Relaxed structures: LiZrRhPb

In LiZrRhPb, one Pb atom in 8 was replaced by Ge, Sn or Sb. All runs used one cell of 32 atoms, in which the atoms and the lattice relaxed.

LiZrRhPb (F-43m), relaxed in r2SCAN+rVV10:
{"group": "F-43m", "cell": {"a": 6.501}, "sites": [["Li", "4a", 0, 0, 0], ["Pb", "4c", 0.25, 0.25, 0.25], ["Rh", "4b", 0, 0, 0.5], ["Zr", "4d", 0.25, 0.25, 0.75]]}

LiZrRhPb (F-43m), relaxed in r2SCANh:
{"group": "F-43m", "cell": {"a": 6.503}, "sites": [["Li", "4a", 0, 0, 0], ["Pb", "4c", 0.25, 0.25, 0.25], ["Rh", "4b", 0, 0, 0.5], ["Zr", "4d", 0.25, 0.25, 0.75]]}

Ge substituting for Pb in LiZrRhPb (F-43m), 1 in 8, relaxed in r2SCAN:
{"group": "F-43m", "cell": {"a": 12.977}, "sites": [["Ge", "4a", 0, 0, 0], ["Li", "16e", 0.1212, 0.1212, 0.1212], ["Li", "16e", 0.123, 0.123, 0.623], ["Pb", "4b", 0, 0, 0.5], ["Pb", "24g", 0.0006, 0.25, 0.75], ["Rh", "16e", 0.1201, 0.1201, 0.8799], ["Rh", "16e", 0.1252, 0.1252, 0.3748], ["Zr", "4c", 0.25, 0.25, 0.25], ["Zr", "4d", 0.25, 0.25, 0.75], ["Zr", "24f", 0, 0, 0.2472]]}

Ge substituting for Pb in LiZrRhPb (F-43m), 1 in 8, relaxed in PBEsol:
{"group": "F-43m", "cell": {"a": 12.888}, "sites": [["Ge", "4a", 0, 0, 0], ["Li", "16e", 0.1213, 0.1213, 0.1213], ["Li", "16e", 0.1231, 0.1231, 0.6231], ["Pb", "4b", 0, 0, 0.5], ["Pb", "24g", 0.0007, 0.25, 0.75], ["Rh", "16e", 0.1201, 0.1201, 0.8799], ["Rh", "16e", 0.1252, 0.1252, 0.3748], ["Zr", "4c", 0.25, 0.25, 0.25], ["Zr", "4d", 0.25, 0.25, 0.75], ["Zr", "24f", 0, 0, 0.2474]]}

Ge substituting for Pb in LiZrRhPb (F-43m), 1 in 8, relaxed in r2SCAN+rVV10:
{"group": "F-43m", "cell": {"a": 12.932}, "sites": [["Ge", "4a", 0, 0, 0], ["Li", "16e", 0.1212, 0.1212, 0.1212], ["Li", "16e", 0.1231, 0.1231, 0.6231], ["Pb", "4b", 0, 0, 0.5], ["Pb", "24g", 0.0006, 0.25, 0.75], ["Rh", "16e", 0.1202, 0.1202, 0.8798], ["Rh", "16e", 0.1252, 0.1252, 0.3748], ["Zr", "4c", 0.25, 0.25, 0.25], ["Zr", "4d", 0.25, 0.25, 0.75], ["Zr", "24f", 0, 0, 0.2473]]}

Ge substituting for Pb in LiZrRhPb (F-43m), 1 in 8, relaxed in r2SCANh:
{"group": "F-43m", "cell": {"a": 12.936}, "sites": [["Ge", "4a", 0, 0, 0], ["Li", "16e", 0.1213, 0.1213, 0.1213], ["Li", "16e", 0.123, 0.123, 0.623], ["Pb", "4b", 0, 0, 0.5], ["Pb", "24g", 0.0006, 0.25, 0.75], ["Rh", "16e", 0.1202, 0.1202, 0.8798], ["Rh", "16e", 0.1252, 0.1252, 0.3748], ["Zr", "4c", 0.25, 0.25, 0.25], ["Zr", "4d", 0.25, 0.25, 0.75], ["Zr", "24f", 0, 0, 0.2473]]}

Ge substituting for Pb in LiZrRhPb (F-43m), 1 in 8, relaxed in HSE06:
{"group": "F-43m", "cell": {"a": 12.916}, "sites": [["Ge", "4a", 0, 0, 0], ["Li", "16e", 0.1213, 0.1213, 0.1213], ["Li", "16e", 0.1231, 0.1231, 0.6231], ["Pb", "4b", 0, 0, 0.5], ["Pb", "24g", 0.0006, 0.25, 0.75], ["Rh", "16e", 0.1203, 0.1203, 0.8797], ["Rh", "16e", 0.1252, 0.1252, 0.3748], ["Zr", "4c", 0.25, 0.25, 0.25], ["Zr", "4d", 0.25, 0.25, 0.75], ["Zr", "24f", 0, 0, 0.2473]]}

Sn substituting for Pb in LiZrRhPb (F-43m), 1 in 8, relaxed in r2SCAN:
{"group": "F-43m", "cell": {"a": 13.028}, "sites": [["Li", "16e", 0.1243, 0.1243, 0.6243], ["Li", "16e", 0.1244, 0.1244, 0.1244], ["Pb", "4b", 0, 0, 0.5], ["Pb", "24g", 0.0004, 0.25, 0.75], ["Rh", "16e", 0.1229, 0.1229, 0.8771], ["Rh", "16e", 0.1252, 0.1252, 0.3748], ["Sn", "4a", 0, 0, 0], ["Zr", "4c", 0.25, 0.25, 0.25], ["Zr", "4d", 0.25, 0.25, 0.75], ["Zr", "24f", 0, 0, 0.2491]]}

Sn substituting for Pb in LiZrRhPb (F-43m), 1 in 8, relaxed in PBEsol:
{"group": "F-43m", "cell": {"a": 12.937}, "sites": [["Li", "16e", 0.1243, 0.1243, 0.6243], ["Li", "16e", 0.1244, 0.1244, 0.1244], ["Pb", "4b", 0, 0, 0.5], ["Pb", "24g", 0.0004, 0.25, 0.75], ["Rh", "16e", 0.123, 0.123, 0.877], ["Rh", "16e", 0.1252, 0.1252, 0.3748], ["Sn", "4a", 0, 0, 0], ["Zr", "4c", 0.25, 0.25, 0.25], ["Zr", "4d", 0.25, 0.25, 0.75], ["Zr", "24f", 0, 0, 0.2492]]}

Sn substituting for Pb in LiZrRhPb (F-43m), 1 in 8, relaxed in r2SCAN+rVV10:
{"group": "F-43m", "cell": {"a": 12.982}, "sites": [["Li", "16e", 0.1243, 0.1243, 0.6243], ["Li", "16e", 0.1244, 0.1244, 0.1244], ["Pb", "4b", 0, 0, 0.5], ["Pb", "24g", 0.0004, 0.25, 0.75], ["Rh", "16e", 0.123, 0.123, 0.877], ["Rh", "16e", 0.1252, 0.1252, 0.3748], ["Sn", "4a", 0, 0, 0], ["Zr", "4c", 0.25, 0.25, 0.25], ["Zr", "4d", 0.25, 0.25, 0.75], ["Zr", "24f", 0, 0, 0.2491]]}

Sn substituting for Pb in LiZrRhPb (F-43m), 1 in 8, relaxed in r2SCANh:
{"group": "F-43m", "cell": {"a": 12.987}, "sites": [["Li", "16e", 0.1243, 0.1243, 0.6243], ["Li", "16e", 0.1245, 0.1245, 0.1245], ["Pb", "4b", 0, 0, 0.5], ["Pb", "24g", 0.0004, 0.25, 0.75], ["Rh", "16e", 0.123, 0.123, 0.877], ["Rh", "16e", 0.1252, 0.1252, 0.3748], ["Sn", "4a", 0, 0, 0], ["Zr", "4c", 0.25, 0.25, 0.25], ["Zr", "4d", 0.25, 0.25, 0.75], ["Zr", "24f", 0, 0, 0.2491]]}

Sn substituting for Pb in LiZrRhPb (F-43m), 1 in 8, relaxed in HSE06:
{"group": "F-43m", "cell": {"a": 12.966}, "sites": [["Li", "16e", 0.1243, 0.1243, 0.6243], ["Li", "16e", 0.1244, 0.1244, 0.1244], ["Pb", "4b", 0, 0, 0.5], ["Pb", "24g", 0.0004, 0.25, 0.75], ["Rh", "16e", 0.1231, 0.1231, 0.8769], ["Rh", "16e", 0.1252, 0.1252, 0.3748], ["Sn", "4a", 0, 0, 0], ["Zr", "4c", 0.25, 0.25, 0.25], ["Zr", "4d", 0.25, 0.25, 0.75], ["Zr", "24f", 0, 0, 0.2491]]}

Sb substituting for Pb in LiZrRhPb (F-43m), 1 in 8, relaxed in r2SCAN:
{"group": "F-43m", "cell": {"a": 13.039}, "sites": [["Li", "16e", 0.1236, 0.1236, 0.6236], ["Li", "16e", 0.1252, 0.1252, 0.1252], ["Pb", "4b", 0, 0, 0.5], ["Pb", "24g", 0.0008, 0.25, 0.75], ["Rh", "16e", 0.1209, 0.1209, 0.8791], ["Rh", "16e", 0.1251, 0.1251, 0.3749], ["Sb", "4a", 0, 0, 0], ["Zr", "4c", 0.25, 0.25, 0.25], ["Zr", "4d", 0.25, 0.25, 0.75], ["Zr", "24f", 0, 0, 0.2497]]}

Sb substituting for Pb in LiZrRhPb (F-43m), 1 in 8, relaxed in PBEsol:
{"group": "F-43m", "cell": {"a": 12.948}, "sites": [["Li", "16e", 0.1236, 0.1236, 0.6236], ["Li", "16e", 0.1251, 0.1251, 0.1251], ["Pb", "4b", 0, 0, 0.5], ["Pb", "24g", 0.0008, 0.25, 0.75], ["Rh", "16e", 0.121, 0.121, 0.879], ["Rh", "16e", 0.1251, 0.1251, 0.3749], ["Sb", "4a", 0, 0, 0], ["Zr", "4c", 0.25, 0.25, 0.25], ["Zr", "4d", 0.25, 0.25, 0.75], ["Zr", "24f", 0, 0, 0.2496]]}

Sb substituting for Pb in LiZrRhPb (F-43m), 1 in 8, relaxed in r2SCAN+rVV10:
{"group": "F-43m", "cell": {"a": 12.993}, "sites": [["Li", "16e", 0.1237, 0.1237, 0.6237], ["Li", "16e", 0.1252, 0.1252, 0.1252], ["Pb", "4b", 0, 0, 0.5], ["Pb", "24g", 0.0008, 0.25, 0.75], ["Rh", "16e", 0.121, 0.121, 0.879], ["Rh", "16e", 0.1251, 0.1251, 0.3749], ["Sb", "4a", 0, 0, 0], ["Zr", "4c", 0.25, 0.25, 0.25], ["Zr", "4d", 0.25, 0.25, 0.75], ["Zr", "24f", 0, 0, 0.2497]]}
